Relaxed structures: Ga7N4P3

In Ga7N4P3, every Ga atom was replaced by Al or In. Each began in the structure of Ga7N4P3, and the atoms and the lattice relaxed within its symmetry.

Al7N4P3 (R3m), held on the lattice of Ga7N4P3, relaxed in PBEsol (VASP):
{"group": "R3m", "cell": {"a": 3.458, "c": 60.103}, "sites": [["Al", "3a", 0, 0, 0.0004], ["Al", "3a", 0, 0, 0.1388], ["Al", "3a", 0, 0, 0.2929], ["Al", "3a", 0, 0, 0.4152], ["Al", "3a", 0, 0, 0.5855], ["Al", "3a", 0, 0, 0.7079], ["Al", "3a", 0, 0, 0.8621], ["N", "3a", 0, 0, 0.0321], ["N", "3a", 0, 0, 0.3245], ["N", "3a", 0, 0, 0.6172], ["N", "3a", 0, 0, 0.7396], ["P", "3a", 0, 0, 0.1779], ["P", "3a", 0, 0, 0.4546], ["P", "3a", 0, 0, 0.9012]]}
